Relaxed structures: CsO

In CsO, a fraction x of the Cs atoms was replaced by Rb. Every composition used one cell of 12 atoms with 6 of these sites, and the atoms and the lattice relaxed.

CsO (Immm), relaxed in PBE+D3(BJ):
{"group": "Immm", "cell": {"a": 4.326, "b": 6.467, "c": 7.556}, "sites": [["Cs", "4i", 0, 0, 0.2541], ["O", "4g", 0, 0.3836, 0]]}

Cs5RbO6 (Imm2), relaxed in PBE+D3(BJ):
{"group": "Imm2", "cell": {"a": 6.397, "b": 12.915, "c": 7.483}, "sites": [["Cs", "2a", 0, 0, 0.2474], ["Cs", "4d", 0, 0.3322, 0.2544], ["Cs", "4d", 0, 0.3332, 0.7472], ["O", "4c", 0.1179, 0.5, 0.4969], ["O", "8e", 0.1178, 0.163, 0.5053], ["Rb", "2a", 0, 0, 0.7344]]}

CsRbO2 (Imm2), relaxed in PBE+D3(BJ):
{"group": "Imm2", "cell": {"a": 4.25, "b": 6.276, "c": 7.324}, "sites": [["Cs", "2a", 0, 0, 0.7523], ["O", "4d", 0, 0.3796, 0.9931], ["Rb", "2a", 0, 0, 0.2615]]}

CsRb5O6 (Imm2), relaxed in PBE+D3(BJ):
{"group": "Imm2", "cell": {"a": 6.071, "b": 12.659, "c": 7.178}, "sites": [["Cs", "2a", 0, 0, 0.2479], ["O", "4c", 0.1245, 0.5, 0.4933], ["O", "8e", 0.1249, 0.1704, 0.5062], ["Rb", "2a", 0, 0, 0.7389], ["Rb", "4d", 0, 0.3327, 0.2571], ["Rb", "4d", 0, 0.3346, 0.7438]]}

RbO (Immm), relaxed in PBE+D3(BJ):
{"group": "Immm", "cell": {"a": 4.194, "b": 5.986, "c": 7.097}, "sites": [["O", "4g", 0, 0.3734, 0], ["Rb", "4i", 0, 0, 0.2563]]}
